Mg2SnS3O (Cm)

This crystal was built from Mg2ZrO4 (C2/m) by replacing 75% of the O by S in an ordered pattern, then replacing Zr by Sn.

Method
Structure relaxed by r2SCAN in our DFT code. Relaxed separately: the hybrid HSE06 (our DFT code) and PBEsol (our DFT code).

Computing times, on virtual CPUs of a shared AMD EPYC server
Method | k-points | One run
r2SCAN (our DFT code) | 8×8×5 | 98 s on 1 CPU
PBEsol (our DFT code) | 8×8×5 | 64 s on 1 CPU
r2SCAN+D3(BJ) (our DFT code) | 8×8×5 | 43 s on 1 CPU
HSE06 (our DFT code) | 4×4×3 | 70 s on 1 CPU
One run is the wall time to compute the 7-atom cell from scratch, at fixed geometry with those k-points, plus any analysis of its bands, orbitals and charges, which differs between methods. Semilocal runs correct the energies, forces and stresses of HSE06 (our DFT code) for a coarse k-mesh, and a single run's time leaves them out.

The formation energy's elemental references include the S8 molecule. The HSE06 k-mesh is coarse, which can put its gap about 0.05 eV off.

Properties
Property | r2SCAN | HSE06 | PBEsol
Band gap (eV) | 0.76 | 1.33 | 0.32
Formation energy (eV/atom) | −1.278 | −1.174 | −1.125
Volume per atom (Å³) | 21.46 | 21.40 | 21.31
Bulk modulus (GPa) | n/a | 49 | 42
Harmonic-mean electron mass (m_e) | 0.284 | 0.282 | 0.229
Harmonic-mean hole mass (m_e) | 0.60 | 0.59 | 0.46

In r2SCAN the gap is direct; the valence edge is mainly S p. Local-orbital PBEsol in the program CP2K has no result, as it failed a test of convergence.

Stability
At 0 K, r2SCAN finds no imaginary vibration at the zone centre.

Structure
data_Mg2SnS3O
_symmetry_space_group_name_H-M 'Cm'
_symmetry_Int_Tables_number 8
_cell_length_a 14.471
_cell_length_b 3.652
_cell_length_c 5.802
_cell_angle_alpha 90
_cell_angle_beta 101.61
_cell_angle_gamma 90
loop_
_atom_site_label
_atom_site_fract_x
_atom_site_fract_y
_atom_site_fract_z
S1 0.8355 0 0.688
S2 0.1429 0 0.2883
S3 0.5429 0 0.7808
O1 0.4355 0 0.1786
Mg1 0.6644 0 0.5546
Mg2 0.3948 0 0.4783
Sn1 0.9839 0 0.0315

Sn has 2 O at 2.19 and 4 S at 2.48 to 2.62 Å.